Crystal record: Ir2RhZn (I-4m2)

This crystal was derived from Ir2RhPt (I-4m2) by replacing Pt by Zn.

Method
The geometry is from r2SCAN (our DFT code, 500 eV cutoff) under symmetry constraints. Values from PBEsol (our DFT code) follow a separate relaxation.

Computing times, on virtual CPUs of a shared AMD EPYC server
Method | k-points | One run
r2SCAN (our DFT code) | 13×13×13 | 62 s on 1 CPU
PBEsol (our DFT code) | 13×13×13 | 40 s on 1 CPU
r2SCAN-L (VASP) | 13×13×13 | not given
SCAN (GPAW) | 13×13×13 | not given
HSE06 (our DFT code) | 11×11×11 | 56 s on 8 CPUs
HSEsol (our DFT code) | 11×11×11 | 39 s on 8 CPUs
PBEsol+DMFT (w2dynamics) | 16×16×16 | not given
One run is the wall time to compute the 4-atom cell from scratch, at fixed geometry with those k-points, plus any analysis of its bands, orbitals and charges, which differs between methods. DMFT's k-points and times are for primitive cells, which can have fewer atoms, and one run covers its bands and all the iterations of its loop.

The plasma energy is the unscreened one, from the bands' slopes on the Fermi surface, which was sampled on a fine grid of its own, and not on the k-mesh. It is not the plasmon's energy, which is shifted by transitions between bands. Among metals that have been measured, Drude fits to optical data mostly come within 10% of such values for simple and noble metals. They are up to about 40% lower for transition metals and their compounds, and lower still for strongly correlated ones. The mean over directions is a root mean square. Spin-orbit coupling can matter with Ir: in tests on metals with 5d elements, it lowered the plasma energy by 5% typically and 17% at most. The product ρλ of resistivity and mean free path follows from the Fermi surface alone, which was sampled on a fine grid of its own, and not on the k-mesh. It assumes one mean free path λ for all electrons, and gives neither ρ nor λ by itself. The smaller it is, the less resistivity a thin film's or wire's surfaces add. As a guide to real films it is rough: among metals that have been measured, fits to resistivity against thickness match it for some, and are larger for most, at times tenfold. The mean over directions is a harmonic one. Spin-orbit coupling can matter with Ir: in tests on W and Pt, it raised ρλ by 10 to 25%. The resistivity is only the part that phonons cause in a perfect, ordered crystal, by the Boltzmann equation with harmonic phonons and no thermal expansion. In tests, half of 74 compounds measured 1.1 to 2 times r2SCAN's value, or 1.2 to 2.1 times PBEsol's, in part from their defects. A quarter measured more, carbides often several times as much, and a few about a third less than was computed. Spin-orbit coupling is left out, and can matter with Ir: in tests with Ta, W, Re, Ir and Pt, leaving it out put the resistivity 4 to 36% low. The mean over directions is the inverse of the mean conductivity, and is near a polycrystal's value.

Structure
The crystal is tetragonal (I-4m2). Its primitive cell in POSCAR format:
Ir2RhZn
1.0
-1.915 1.915 3.7709
1.915 -1.915 3.7709
1.915 1.915 -3.7709
Rh Ir Zn
1 2 1
Direct
0 0 0
0.5 0.5 0
0.25 0.75 0.5
0.75 0.25 0.5

Stability
At 0 K, r2SCAN finds no imaginary vibration in a supercell of 500 atoms.

Properties
Method | Volume per atom (Å³) | Resistivity from phonons at 300 K (mean over directions), in μΩ cm | Drude plasma energy (mean over directions), in eV | Resistivity times mean free path, ρλ (mean over directions), in 10⁻¹⁶ Ω m²
r2SCAN | 13.83 | 9.9 | 4.88 | 10.90
PBEsol | 13.65 | 10.3 | 4.81 | 10.54

It has no band gap in r2SCAN, and the states at the Fermi level are mainly Ir d and Rh d. It has none in HSE06 or HSEsol either. Dynamical mean-field theory (PBEsol+DMFT in w2dynamics; U = 4.5 eV and J = 0.67 eV on Rh d) describes the paramagnet at 600 K. Such results depend on U and J. The paramagnet is a Fermi liquid. It has a mass enhancement of 1.0 and no large unscreened d moment.